Relaxed structures: Ni6Cu4Sn3Bi

In Ni6Cu4Sn3Bi, one Sn atom in 9 (8-fold site) was replaced by Ga or Sb. All runs used one cell of 42 atoms, in which the atoms and the lattice relaxed.

Ni6Cu4Sn3Bi (Cm), relaxed in r2SCAN:
{"group": "Cm", "cell": {"a": 8.371, "b": 3.864, "c": 12.701, "beta": 104.67}, "sites": [["Bi", "2a", 0.4184, 0.5, 0.186], ["Cu", "2a", 0.0955, 0.5, 0.0438], ["Cu", "2a", 0.4141, 0, 0.3555], ["Cu", "2a", 0.4538, 0, 0.8405], ["Cu", "2a", 0.4905, 0.5, 0.7258], ["Ni", "2a", 0.193, 0.5, 0.303], ["Ni", "2a", 0.2024, 0, 0.1563], ["Ni", "2a", 0.2379, 0.5, 0.7944], ["Ni", "2a", 0.2723, 0, 0.6469], ["Ni", "2a", 0.3805, 0.5, 0.5051], ["Ni", "2a", 0.4221, 0.5, 0.9763], ["Sn", "2a", 0.0622, 0.5, 0.6045], ["Sn", "2a", 0.1528, 0, 0.4308], ["Sn", "2a", 0.2045, 0, 0.9313]]}

Ni6Cu4Sn3Bi (Cm), relaxed in PBEsol:
{"group": "Cm", "cell": {"a": 8.39, "b": 3.852, "c": 12.507, "beta": 104.64}, "sites": [["Bi", "2a", 0.4189, 0.5, 0.1845], ["Cu", "2a", 0.0919, 0.5, 0.0484], ["Cu", "2a", 0.4116, 0, 0.3569], ["Cu", "2a", 0.4581, 0, 0.8413], ["Cu", "2a", 0.4934, 0.5, 0.7265], ["Ni", "2a", 0.1883, 0.5, 0.2995], ["Ni", "2a", 0.205, 0, 0.1583], ["Ni", "2a", 0.2391, 0.5, 0.7928], ["Ni", "2a", 0.2727, 0, 0.6481], ["Ni", "2a", 0.3736, 0.5, 0.505], ["Ni", "2a", 0.4275, 0.5, 0.973], ["Sn", "2a", 0.0599, 0.5, 0.602], ["Sn", "2a", 0.1488, 0, 0.4295], ["Sn", "2a", 0.2111, 0, 0.9342]]}

Ni6Cu4Sn3Bi (Cm), relaxed in HSE06:
{"group": "Cm", "cell": {"a": 8.116, "b": 3.86, "c": 12.953, "beta": 102.47}, "sites": [["Bi", "2a", 0.4776, 0.5, 0.1959], ["Cu", "2a", 0.0638, 0.5, 0.0537], ["Cu", "2a", 0.4145, 0, 0.8418], ["Cu", "2a", 0.4451, 0, 0.3555], ["Cu", "2a", 0.4695, 0.5, 0.7216], ["Ni", "2a", 0.2072, 0.5, 0.8], ["Ni", "2a", 0.2234, 0.5, 0.2972], ["Ni", "2a", 0.2583, 0, 0.1323], ["Ni", "2a", 0.2722, 0, 0.6401], ["Ni", "2a", 0.3614, 0.5, 0.9923], ["Ni", "2a", 0.4041, 0.5, 0.501], ["Sn", "2a", 0.0725, 0.5, 0.608], ["Sn", "2a", 0.1475, 0, 0.9257], ["Sn", "2a", 0.1828, 0, 0.435]]}

Ga substituting for Sn (8-fold site) in Ni6Cu4Sn3Bi (Cm), 1 in 9, relaxed in r2SCAN:
42
Lattice="4.157 -5.7662 -0.3324 -4.157 -5.7662 0.3324 2.403 0 -12.5112" pbc="T T T"
Ni 3.013 -7.697 -12.305
Ni 3.013 -3.836 -12.305
Ni -1.13 -5.766 -11.889
Sn 4.712 -5.766 -11.848
Sn 0.571 -7.693 -11.487
Sn 0.571 -3.839 -11.487
Cu 2.428 -5.766 -10.555
Cu 2.432 -9.592 -10.518
Cu 2.432 -1.94 -10.518
Ni 4.093 -7.675 -10.123
Ni 4.093 -3.857 -10.123
Ni 0.005 -5.766 -9.715
Cu 1.855 -7.639 -9.031
Cu 1.855 -3.893 -9.031
Cu -2.276 -5.766 -8.754
Ni 3.434 -5.766 -8.223
Ni -0.577 -7.591 -7.922
Ni -0.577 -3.942 -7.922
Sn 0.989 -9.612 -7.555
Ga 1.019 -5.766 -7.568
Sn 0.989 -1.92 -7.555
Ni 2.091 -7.605 -6.407
Ni 2.091 -3.927 -6.407
Ni -2.018 -5.766 -6.003
Sn 3.872 -5.766 -5.639
Sn -0.285 -7.673 -5.339
Sn -0.285 -3.859 -5.339
Cu 1.54 -9.622 -4.509
Cu 1.537 -5.766 -4.512
Cu 1.54 -1.911 -4.509
Ni 3.251 -7.709 -4.02
Ni 3.251 -3.823 -4.02
Ni -0.878 -5.766 -3.637
Bi 1.079 -7.698 -2.416
Bi 1.079 -3.835 -2.416
Ni 2.806 -5.766 -2.172
Bi -3.072 -5.766 -2.03
Ni -1.342 -7.695 -1.804
Ni -1.342 -3.838 -1.804
Cu -0.703 -9.626 -0.471
Cu -0.702 -5.766 -0.478
Cu -0.703 -1.906 -0.471

Ga substituting for Sn (8-fold site) in Ni6Cu4Sn3Bi (Cm), 1 in 9, relaxed in PBEsol:
42
Lattice="4.1734 -5.7462 -0.3027 -4.1734 -5.7462 0.3027 2.3425 0 -12.2707" pbc="T T T"
Ni 2.904 -7.685 -12.018
Ni 2.904 -3.807 -12.018
Ni -1.28 -5.746 -11.598
Sn 4.593 -5.746 -11.635
Sn 0.451 -7.65 -11.31
Sn 0.451 -3.842 -11.31
Cu 2.324 -5.746 -10.364
Cu 2.328 -9.546 -10.319
Cu 2.328 -1.947 -10.319
Ni 4.018 -7.654 -9.882
Ni 4.018 -3.838 -9.882
Ni -0.078 -5.746 -9.497
Cu 1.752 -7.606 -8.863
Cu 1.752 -3.887 -8.863
Cu -2.388 -5.746 -8.627
Ni 3.368 -5.746 -8.063
Ni -0.676 -7.579 -7.789
Ni -0.676 -3.913 -7.789
Sn 0.936 -9.582 -7.371
Ga 0.961 -5.746 -7.361
Sn 0.936 -1.911 -7.371
Ni 2.179 -7.594 -6.308
Ni 2.179 -3.899 -6.308
Ni -1.96 -5.746 -5.95
Sn 3.929 -5.746 -5.484
Sn -0.248 -7.64 -5.232
Sn -0.248 -3.852 -5.232
Cu 1.562 -5.746 -4.475
Cu 1.572 -9.591 -4.446
Cu 1.572 -1.902 -4.446
Ni 3.296 -7.69 -3.889
Ni 3.296 -3.803 -3.889
Ni -0.857 -5.746 -3.536
Bi 1.077 -7.678 -2.352
Bi 1.077 -3.815 -2.352
Ni 2.794 -5.746 -2.173
Bi -3.086 -5.746 -1.962
Ni -1.361 -7.669 -1.797
Ni -1.361 -3.823 -1.797
Cu -0.608 -5.746 -0.565
Cu -0.686 -9.605 -0.52
Cu -0.686 -1.888 -0.52

Ga substituting for Sn (8-fold site) in Ni6Cu4Sn3Bi (Cm), 1 in 9, relaxed in HSE06:
42
Lattice="4.0534 -5.728 -0.2195 -4.0534 -5.728 0.2195 1.9847 0 -12.7469" pbc="T T T"
Ni 3.09 -7.663 -12.713
Ni 3.09 -3.793 -12.713
Ni -0.948 -5.728 -12.471
Sn 4.662 -5.728 -11.962
Sn 0.645 -7.626 -11.69
Sn 0.645 -3.83 -11.69
Cu 2.343 -9.567 -10.764
Cu 2.343 -1.889 -10.764
Cu 2.349 -5.728 -10.749
Ni 3.926 -7.647 -10.309
Ni 3.926 -3.809 -10.309
Ni -0.098 -5.728 -9.982
Cu 1.665 -7.62 -9.168
Cu 1.665 -3.836 -9.168
Cu -2.436 -5.728 -9.002
Ni 3.079 -5.728 -8.241
Ni -0.868 -7.516 -8.061
Ni -0.868 -3.94 -8.061
Sn 0.613 -9.529 -7.72
Ga 0.702 -5.728 -7.726
Sn 0.613 -1.927 -7.72
Ni 1.788 -7.594 -6.487
Ni 1.788 -3.862 -6.487
Ni -2.278 -5.728 -6.243
Sn 3.443 -5.728 -5.694
Sn -0.596 -7.598 -5.505
Sn -0.596 -3.858 -5.505
Cu 1.152 -9.544 -4.614
Cu 1.152 -1.913 -4.614
Cu 1.172 -5.728 -4.542
Ni 2.835 -7.667 -3.926
Ni 2.835 -3.79 -3.926
Ni -1.223 -5.728 -3.681
Bi 0.558 -7.66 -2.522
Bi 0.558 -3.797 -2.522
Bi -3.491 -5.728 -2.288
Ni 2.2 -5.728 -1.815
Ni -1.835 -7.626 -1.539
Ni -1.835 -3.83 -1.539
Cu -0.418 -9.554 -0.645
Cu -0.38 -5.728 -0.643
Cu -0.418 -1.902 -0.645

Sb substituting for Sn (8-fold site) in Ni6Cu4Sn3Bi (Cm), 1 in 9, relaxed in r2SCAN (doubtful: the cells may differ in a second way, such as a distortion that only some of them made, so their differences needn't come from the stated change):
42
Lattice="4.1922 -5.8247 -0.4114 -4.1922 -5.8247 0.4114 2.6472 0 -12.6295" pbc="T T T"
Ni 3.269 -7.774 -12.417
Ni 3.269 -3.875 -12.417
Ni -0.947 -5.825 -12.012
Sn 4.997 -5.825 -12.042
Sn 0.815 -7.748 -11.649
Sn 0.815 -3.901 -11.649
Cu 2.755 -9.723 -10.68
Cu 2.745 -5.825 -10.678
Cu 2.755 -1.926 -10.68
Ni 4.498 -7.785 -10.351
Ni 4.498 -3.865 -10.351
Ni 0.25 -5.825 -9.928
Cu 2.294 -7.801 -9.211
Cu 2.294 -3.848 -9.211
Cu -1.995 -5.825 -8.775
Ni 3.889 -5.825 -8.435
Ni -0.308 -7.708 -8.01
Ni -0.308 -3.941 -8.01
Sb 1.372 -5.825 -7.759
Sn 1.284 -9.683 -7.668
Sn 1.284 -1.966 -7.668
Ni 1.931 -7.716 -6.198
Ni 1.931 -3.933 -6.198
Ni -2.235 -5.825 -5.822
Sn 3.806 -5.825 -5.717
Sn -0.435 -7.768 -5.33
Sn -0.435 -3.881 -5.33
Cu 1.479 -9.695 -4.469
Cu 1.479 -1.955 -4.469
Cu 1.499 -5.825 -4.425
Ni 3.256 -7.77 -4.039
Ni 3.256 -3.88 -4.039
Ni -0.946 -5.825 -3.638
Bi 1.073 -7.774 -2.42
Bi 1.073 -3.875 -2.42
Ni 2.826 -5.825 -2.179
Bi -3.119 -5.825 -1.999
Ni -1.362 -7.76 -1.796
Ni -1.362 -3.889 -1.796
Cu -0.703 -9.701 -0.477
Cu -0.653 -5.825 -0.504
Cu -0.703 -1.949 -0.477

Sb substituting for Sn (8-fold site) in Ni6Cu4Sn3Bi (Cm), 1 in 9, relaxed in PBEsol:
42
Lattice="4.1844 -5.77 -0.3147 -4.1844 -5.77 0.3147 2.376 0 -12.3753" pbc="T T T"
Ni 2.935 -7.685 -12.092
Ni 2.935 -3.855 -12.092
Ni -1.243 -5.77 -11.801
Sn 4.669 -5.77 -11.744
Sn 0.474 -7.697 -11.442
Sn 0.474 -3.843 -11.442
Cu 2.39 -9.629 -10.444
Cu 2.387 -5.77 -10.443
Cu 2.39 -1.911 -10.444
Ni 4.117 -7.701 -9.998
Ni 4.117 -3.839 -9.998
Ni -0.086 -5.77 -9.693
Cu 1.845 -7.717 -9.012
Cu 1.845 -3.823 -9.012
Cu -2.375 -5.77 -8.678
Ni 3.476 -5.77 -8.163
Ni -0.704 -7.666 -7.831
Ni -0.704 -3.875 -7.831
Sb 0.985 -5.77 -7.503
Sn 0.948 -9.612 -7.427
Sn 0.948 -1.928 -7.427
Ni 2.157 -7.667 -6.277
Ni 2.157 -3.873 -6.277
Ni -2.016 -5.77 -5.962
Sn 3.918 -5.77 -5.533
Sn -0.283 -7.691 -5.216
Sn -0.283 -3.849 -5.216
Cu 1.546 -9.601 -4.453
Cu 1.546 -1.939 -4.453
Cu 1.559 -5.77 -4.412
Ni 3.285 -7.686 -3.905
Ni 3.285 -3.854 -3.905
Ni -0.9 -5.77 -3.597
Bi 1.102 -7.694 -2.327
Bi 1.102 -3.846 -2.327
Ni 2.837 -5.77 -2.111
Bi -3.09 -5.77 -2.035
Ni -1.35 -7.69 -1.839
Ni -1.35 -3.85 -1.839
Cu -0.644 -9.607 -0.541
Cu -0.671 -5.77 -0.534
Cu -0.644 -1.933 -0.541

Sb substituting for Sn (8-fold site) in Ni6Cu4Sn3Bi (Cm), 1 in 9, relaxed in HSE06:
42
Lattice="4.03 -5.8062 -0.3132 -4.03 -5.8062 0.3132 2.2168 0 -12.9586" pbc="T T T"
Ni 3.353 -7.757 -12.978
Ni 3.353 -3.856 -12.978
Ni -0.678 -5.806 -12.635
Sn 4.928 -5.806 -12.262
Sn 0.935 -7.731 -11.928
Sn 0.935 -3.881 -11.928
Cu 2.646 -9.701 -10.946
Cu 2.661 -5.806 -10.899
Cu 2.646 -1.911 -10.946
Ni 4.237 -7.765 -10.637
Ni 4.237 -3.847 -10.637
Ni 0.191 -5.806 -10.284
Cu 1.969 -7.781 -9.376
Cu 1.969 -3.831 -9.376
Cu -2.226 -5.806 -9.074
Ni 3.273 -5.806 -8.335
Ni -0.792 -7.641 -8.047
Ni -0.792 -3.971 -8.047
Sn 0.722 -9.633 -7.883
Sb 0.829 -5.806 -7.939
Sn 0.722 -1.979 -7.883
Ni 1.736 -7.702 -6.498
Ni 1.736 -3.911 -6.498
Ni -2.303 -5.806 -6.228
Sn 3.451 -5.806 -5.788
Sn -0.62 -7.733 -5.505
Sn -0.62 -3.88 -5.505
Cu 1.152 -9.663 -4.626
Cu 1.177 -5.806 -4.578
Cu 1.152 -1.95 -4.626
Ni 2.834 -7.75 -4.027
Ni 2.834 -3.862 -4.027
Ni -1.209 -5.806 -3.736
Bi 0.596 -7.75 -2.554
Bi 0.596 -3.862 -2.554
Bi -3.415 -5.806 -2.225
Ni 2.247 -5.806 -1.894
Ni -1.771 -7.739 -1.549
Ni -1.771 -3.873 -1.549
Cu -0.377 -9.682 -0.656
Cu -0.377 -1.93 -0.656
Cu -0.347 -5.806 -0.648
